Relaxed structures: Pd6AuCu

In Pd6AuCu, every Cu atom was replaced by Li, Ag or Pt. Each began in the structure of Pd6AuCu, and the atoms and the lattice relaxed within its symmetry.

Pd6AuCu (P4/mmm), relaxed in SOGGA (VASP):
{"group": "P4/mmm", "cell": {"a": 3.856, "c": 7.684}, "sites": [["Au", "1d", 0.5, 0.5, 0.5], ["Cu", "1c", 0.5, 0.5, 0], ["Pd", "1a", 0, 0, 0], ["Pd", "1b", 0, 0, 0.5], ["Pd", "4i", 0, 0.5, 0.2405]]}

Pd6AuCu (P4/mmm), relaxed in r2SCAN+SOC (our DFT code):
{"group": "P4/mmm", "cell": {"a": 3.902, "c": 7.783}, "sites": [["Au", "1d", 0.5, 0.5, 0.5], ["Cu", "1c", 0.5, 0.5, 0], ["Pd", "1a", 0, 0, 0], ["Pd", "1b", 0, 0, 0.5], ["Pd", "4i", 0, 0.5, 0.2399]]}

Pd6AuCu (P4/mmm), relaxed in HISS+SOC (our DFT code):
{"group": "P4/mmm", "cell": {"a": 3.916, "c": 7.756}, "sites": [["Au", "1d", 0.5, 0.5, 0.5], ["Cu", "1c", 0.5, 0.5, 0], ["Pd", "1a", 0, 0, 0], ["Pd", "1b", 0, 0, 0.5], ["Pd", "4i", 0, 0.5, 0.2407]]}

Pd6AuLi (P4/mmm), relaxed in PBEsol (our DFT code):
{"group": "P4/mmm", "cell": {"a": 3.881, "c": 7.716}, "sites": [["Au", "1d", 0.5, 0.5, 0.5], ["Li", "1c", 0.5, 0.5, 0], ["Pd", "1a", 0, 0, 0], ["Pd", "1b", 0, 0, 0.5], ["Pd", "4i", 0, 0.5, 0.2411]]}

Pd6AuLi (P4/mmm), relaxed in r2SCAN+SOC (our DFT code):
{"group": "P4/mmm", "cell": {"a": 3.908, "c": 7.791}, "sites": [["Au", "1d", 0.5, 0.5, 0.5], ["Li", "1c", 0.5, 0.5, 0], ["Pd", "1a", 0, 0, 0], ["Pd", "1b", 0, 0, 0.5], ["Pd", "4i", 0, 0.5, 0.241]]}

Pd6AuLi (P4/mmm), relaxed in HISS+SOC (our DFT code):
{"group": "P4/mmm", "cell": {"a": 3.936, "c": 7.706}, "sites": [["Au", "1d", 0.5, 0.5, 0.5], ["Li", "1c", 0.5, 0.5, 0], ["Pd", "1a", 0, 0, 0], ["Pd", "1b", 0, 0, 0.5], ["Pd", "4i", 0, 0.5, 0.2412]]}

Pd6AuAg (P4/mmm), relaxed in PBEsol (our DFT code):
{"group": "P4/mmm", "cell": {"a": 3.919, "c": 7.846}, "sites": [["Ag", "1c", 0.5, 0.5, 0], ["Au", "1d", 0.5, 0.5, 0.5], ["Pd", "1a", 0, 0, 0], ["Pd", "1b", 0, 0, 0.5], ["Pd", "4i", 0, 0.5, 0.2492]]}

Pd6AuAg (P4/mmm), relaxed in r2SCAN+SOC (our DFT code):
{"group": "P4/mmm", "cell": {"a": 3.953, "c": 7.915}, "sites": [["Ag", "1c", 0.5, 0.5, 0], ["Au", "1d", 0.5, 0.5, 0.5], ["Pd", "1a", 0, 0, 0], ["Pd", "1b", 0, 0, 0.5], ["Pd", "4i", 0, 0.5, 0.2495]]}

Pd6AuAg (P4/mmm), relaxed in HISS+SOC (our DFT code):
{"group": "P4/mmm", "cell": {"a": 3.962, "c": 7.909}, "sites": [["Ag", "1c", 0.5, 0.5, 0], ["Au", "1d", 0.5, 0.5, 0.5], ["Pd", "1a", 0, 0, 0], ["Pd", "1b", 0, 0, 0.5], ["Pd", "4i", 0, 0.5, 0.2503]]}

Pd6AuPt (P4/mmm), relaxed in PBEsol (our DFT code):
{"group": "P4/mmm", "cell": {"a": 3.911, "c": 7.779}, "sites": [["Au", "1d", 0.5, 0.5, 0.5], ["Pd", "1a", 0, 0, 0], ["Pd", "1b", 0, 0, 0.5], ["Pd", "4i", 0, 0.5, 0.2464], ["Pt", "1c", 0.5, 0.5, 0]]}

Pd6AuPt (P4/mmm), relaxed in SOGGA (VASP):
{"group": "P4/mmm", "cell": {"a": 3.893, "c": 7.744}, "sites": [["Au", "1d", 0.5, 0.5, 0.5], ["Pd", "1a", 0, 0, 0], ["Pd", "1b", 0, 0, 0.5], ["Pd", "4i", 0, 0.5, 0.2464], ["Pt", "1c", 0.5, 0.5, 0]]}

Pd6AuPt (P4/mmm), relaxed in r2SCAN+SOC (our DFT code):
{"group": "P4/mmm", "cell": {"a": 3.944, "c": 7.835}, "sites": [["Au", "1d", 0.5, 0.5, 0.5], ["Pd", "1a", 0, 0, 0], ["Pd", "1b", 0, 0, 0.5], ["Pd", "4i", 0, 0.5, 0.246], ["Pt", "1c", 0.5, 0.5, 0]]}

Pd6AuPt (P4/mmm), relaxed in HSE06 (our DFT code):
{"group": "P4/mmm", "cell": {"a": 4.011, "c": 7.581}, "sites": [["Au", "1d", 0.5, 0.5, 0.5], ["Pd", "1a", 0, 0, 0], ["Pd", "1b", 0, 0, 0.5], ["Pd", "4i", 0, 0.5, 0.2441], ["Pt", "1c", 0.5, 0.5, 0]]}

Pd6AuPt (P4/mmm), relaxed in HISS+SOC (our DFT code):
{"group": "P4/mmm", "cell": {"a": 4.003, "c": 7.581}, "sites": [["Au", "1d", 0.5, 0.5, 0.5], ["Pd", "1a", 0, 0, 0], ["Pd", "1b", 0, 0, 0.5], ["Pd", "4i", 0, 0.5, 0.2437], ["Pt", "1c", 0.5, 0.5, 0]]}

Pd6AuAg (P4/mmm), held on the lattice of Pd6AuCu, relaxed in r2SCAN (our DFT code):
{"group": "P4/mmm", "cell": {"a": 3.905, "c": 7.781}, "sites": [["Ag", "1c", 0.5, 0.5, 0], ["Au", "1d", 0.5, 0.5, 0.5], ["Pd", "1a", 0, 0, 0], ["Pd", "1b", 0, 0, 0.5], ["Pd", "4i", 0, 0.5, 0.2488]]}

Pd6AuAg (P4/mmm), held on the lattice of Pd6AuCu, relaxed in PBEsol (our DFT code):
{"group": "P4/mmm", "cell": {"a": 3.874, "c": 7.718}, "sites": [["Ag", "1c", 0.5, 0.5, 0], ["Au", "1d", 0.5, 0.5, 0.5], ["Pd", "1a", 0, 0, 0], ["Pd", "1b", 0, 0, 0.5], ["Pd", "4i", 0, 0.5, 0.2489]]}

Pd6AuAg (P4/mmm), held on the lattice of Pd6AuCu, relaxed in r2SCAN+SOC (our DFT code):
{"group": "P4/mmm", "cell": {"a": 3.902, "c": 7.783}, "sites": [["Ag", "1c", 0.5, 0.5, 0], ["Au", "1d", 0.5, 0.5, 0.5], ["Pd", "1a", 0, 0, 0], ["Pd", "1b", 0, 0, 0.5], ["Pd", "4i", 0, 0.5, 0.2491]]}

Pd6AuAg (P4/mmm), held on the lattice of Pd6AuCu, relaxed in HISS+SOC (our DFT code):
{"group": "P4/mmm", "cell": {"a": 3.915, "c": 7.763}, "sites": [["Ag", "1c", 0.5, 0.5, 0], ["Au", "1d", 0.5, 0.5, 0.5], ["Pd", "1a", 0, 0, 0], ["Pd", "1b", 0, 0, 0.5], ["Pd", "4i", 0, 0.5, 0.2497]]}
